Relaxed structures: Cu5Sb

In Cu5Sb, one Sb atom in 6 was replaced by As, Pb or Bi. All runs used one cell of 36 atoms, in which the atoms and the lattice relaxed.

Cu5Sb (C2/m), relaxed in r2SCAN:
{"group": "C2/m", "cell": {"a": 8.169, "b": 3.77, "c": 5.457, "beta": 106.74}, "sites": [["Cu", "2a", 0, 0, 0], ["Cu", "4i", 0.1665, 0.5, 0.3077], ["Cu", "4i", 0.1685, 0.5, 0.8534], ["Sb", "2c", 0, 0, 0.5]]}

Cu5Sb (C2/m), relaxed in PBEsol:
{"group": "C2/m", "cell": {"a": 8.244, "b": 3.739, "c": 5.39, "beta": 107.94}, "sites": [["Cu", "2a", 0, 0, 0], ["Cu", "4i", 0.1663, 0.5, 0.3115], ["Cu", "4i", 0.1705, 0.5, 0.8514], ["Sb", "2c", 0, 0, 0.5]]}

As substituting for Sb in Cu5Sb (C2/m), 1 in 6, relaxed in r2SCAN:
{"group": "C2/m", "cell": {"a": 11.489, "b": 11.286, "c": 8.161, "beta": 115.82}, "sites": [["As", "2a", 0, 0, 0], ["Cu", "4i", 0.0887, 0, 0.7664], ["Cu", "4i", 0.0954, 0.5, 0.2623], ["Cu", "4i", 0.1748, 0, 0.5081], ["Cu", "4i", 0.179, 0.5, 0.0107], ["Cu", "4i", 0.2447, 0, 0.244], ["Cu", "8j", 0.0914, 0.1624, 0.2557], ["Cu", "8j", 0.0982, 0.3347, 0.7637], ["Cu", "8j", 0.1727, 0.1659, 0.0047], ["Cu", "8j", 0.1785, 0.3337, 0.5089], ["Cu", "8j", 0.2498, 0.167, 0.7505], ["Sb", "2d", 0, 0.5, 0.5], ["Sb", "4g", 0, 0.3333, 0], ["Sb", "4h", 0, 0.1678, 0.5]]}

As substituting for Sb in Cu5Sb (C2/m), 1 in 6, relaxed in PBEsol:
{"group": "C2/m", "cell": {"a": 11.324, "b": 11.193, "c": 8.204, "beta": 115.81}, "sites": [["As", "2a", 0, 0, 0], ["Cu", "4i", 0.0881, 0, 0.7648], ["Cu", "4i", 0.094, 0.5, 0.261], ["Cu", "4i", 0.1743, 0, 0.5051], ["Cu", "4i", 0.1778, 0.5, 0.0078], ["Cu", "4i", 0.2448, 0, 0.2442], ["Cu", "8j", 0.0905, 0.163, 0.2549], ["Cu", "8j", 0.0963, 0.3345, 0.7621], ["Cu", "8j", 0.1721, 0.1655, 0.0031], ["Cu", "8j", 0.1773, 0.3335, 0.5065], ["Cu", "8j", 0.2497, 0.1668, 0.7505], ["Sb", "2d", 0, 0.5, 0.5], ["Sb", "4g", 0, 0.3334, 0], ["Sb", "4h", 0, 0.1675, 0.5]]}

Pb substituting for Sb in Cu5Sb (C2/m), 1 in 6, relaxed in r2SCAN:
{"group": "C2/m", "cell": {"a": 11.63, "b": 11.308, "c": 8.19, "beta": 115.54}, "sites": [["Cu", "4i", 0.0976, 0.5, 0.2626], ["Cu", "4i", 0.0992, 0, 0.7602], ["Cu", "4i", 0.1762, 0, 0.5032], ["Cu", "4i", 0.1763, 0.5, 0.0069], ["Cu", "4i", 0.247, 0.5, 0.7477], ["Cu", "8j", 0.0945, 0.3329, 0.7615], ["Cu", "8j", 0.0992, 0.1696, 0.2664], ["Cu", "8j", 0.1757, 0.3334, 0.5082], ["Cu", "8j", 0.1797, 0.1675, 0.0099], ["Cu", "8j", 0.2495, 0.1657, 0.7485], ["Pb", "2a", 0, 0, 0], ["Sb", "2d", 0, 0.5, 0.5], ["Sb", "4g", 0, 0.3313, 0], ["Sb", "4h", 0, 0.1661, 0.5]]}

Pb substituting for Sb in Cu5Sb (C2/m), 1 in 6, relaxed in PBEsol:
{"group": "C2/m", "cell": {"a": 11.435, "b": 11.202, "c": 8.261, "beta": 115.62}, "sites": [["Cu", "4i", 0.095, 0.5, 0.2603], ["Cu", "4i", 0.0973, 0, 0.7586], ["Cu", "4i", 0.1752, 0.5, 0.0041], ["Cu", "4i", 0.1758, 0, 0.5021], ["Cu", "4i", 0.247, 0.5, 0.7475], ["Cu", "8j", 0.0929, 0.3329, 0.7596], ["Cu", "8j", 0.0971, 0.1691, 0.2645], ["Cu", "8j", 0.1749, 0.3334, 0.5049], ["Cu", "8j", 0.1786, 0.1675, 0.0068], ["Cu", "8j", 0.2498, 0.166, 0.7489], ["Pb", "2a", 0, 0, 0], ["Sb", "2d", 0, 0.5, 0.5], ["Sb", "4g", 0, 0.3315, 0], ["Sb", "4h", 0, 0.1661, 0.5]]}

Bi substituting for Sb in Cu5Sb (C2/m), 1 in 6, relaxed in r2SCAN:
{"group": "C2/m", "cell": {"a": 11.74, "b": 11.302, "c": 8.167, "beta": 115.49}, "sites": [["Bi", "2a", 0, 0, 0], ["Cu", "4i", 0.0949, 0.5, 0.2599], ["Cu", "4i", 0.1058, 0, 0.7637], ["Cu", "4i", 0.1724, 0.5, 0.0036], ["Cu", "4i", 0.1807, 0, 0.5072], ["Cu", "4i", 0.2443, 0.5, 0.7459], ["Cu", "8j", 0.0929, 0.3311, 0.7604], ["Cu", "8j", 0.1029, 0.1696, 0.2704], ["Cu", "8j", 0.1741, 0.3333, 0.5072], ["Cu", "8j", 0.183, 0.1671, 0.013], ["Cu", "8j", 0.2497, 0.3341, 0.251], ["Sb", "2d", 0, 0.5, 0.5], ["Sb", "4g", 0, 0.3299, 0], ["Sb", "4h", 0, 0.164, 0.5]]}

Bi substituting for Sb in Cu5Sb (C2/m), 1 in 6, relaxed in PBEsol:
{"group": "C2/m", "cell": {"a": 11.506, "b": 11.209, "c": 8.245, "beta": 115.51}, "sites": [["Bi", "2a", 0, 0, 0], ["Cu", "4i", 0.0941, 0.5, 0.2593], ["Cu", "4i", 0.1012, 0, 0.7596], ["Cu", "4i", 0.1732, 0.5, 0.0027], ["Cu", "4i", 0.1779, 0, 0.5035], ["Cu", "4i", 0.2449, 0.5, 0.7462], ["Cu", "8j", 0.0919, 0.3319, 0.7593], ["Cu", "8j", 0.0996, 0.1695, 0.2674], ["Cu", "8j", 0.174, 0.3334, 0.5046], ["Cu", "8j", 0.1808, 0.1674, 0.0088], ["Cu", "8j", 0.2499, 0.3339, 0.2509], ["Sb", "2d", 0, 0.5, 0.5], ["Sb", "4g", 0, 0.3308, 0], ["Sb", "4h", 0, 0.1652, 0.5]]}
